GaAl2F9 (P4/mmm)

The starting structure is that of AlF3 (Pm-3m), with 1/3 of the Al replaced by Ga in one ordered arrangement.

Method
The geometry is from PBEsol (GPAW, 600 eV cutoff) under symmetry constraints. Single-point runs followed with the hybrid PBE0@PBE (GPAW). Values from the machine-learned potential SevenNet-l3i5 follow a separate relaxation.

Computing times, on virtual CPUs of a shared server
Method | k-points | One run
PBEsol (GPAW) | 7×7×3 | 2.1 min on 2 CPUs
mBJ (VASP) | 7×7×3 | not given
PBE0@PBE (GPAW) | 4×4×2 | 3.1 min on 2 CPUs
SevenNet-l3i5 | n/a | under 1 s on 1 CPU
One run is the wall time to compute the 12-atom cell from scratch, at fixed geometry with those k-points, plus any analysis of its bands, orbitals and charges, which differs between methods.

A machine-learned potential finds that this structure, once disturbed, distorts and gains at least 14 meV per atom.

Properties
Property | Method and value
Band gap (eV) | PBEsol gives 4.93, PBE0@PBE gives 8.25
Formation energy (eV/atom) | PBEsol gives −3.181, SevenNet-l3i5 gives −3.256
Volume per atom (Å³) | PBEsol gives 12.68, SevenNet-l3i5 gives 12.66
Bulk modulus (GPa) | PBEsol gives 133, SevenNet-l3i5 gives 120
Harmonic-mean electron mass (m_e) | PBEsol gives 0.655

In PBEsol the gap is indirect; the valence edge is mainly F p; the conduction edge is mainly Ga s.

Stability
At 0 K, SevenNet-l3i5 finds it unstable, with imaginary vibration in a supercell of 48 atoms (down to 138i cm⁻¹).

Structure
data_GaAl2F9
_symmetry_space_group_name_H-M 'P4/mmm'
_symmetry_Int_Tables_number 123
_cell_length_a 3.709
_cell_length_b 3.709
_cell_length_c 11.064
_cell_angle_alpha 90
_cell_angle_beta 90
_cell_angle_gamma 90
loop_
_atom_site_label
_atom_site_fract_x
_atom_site_fract_y
_atom_site_fract_z
F1 0 0.5 0.3372
F2 0 0 0.5
F3 0 0 0.174
F4 0 0.5 0
Al1 0 0 0.337
Ga1 0 0 0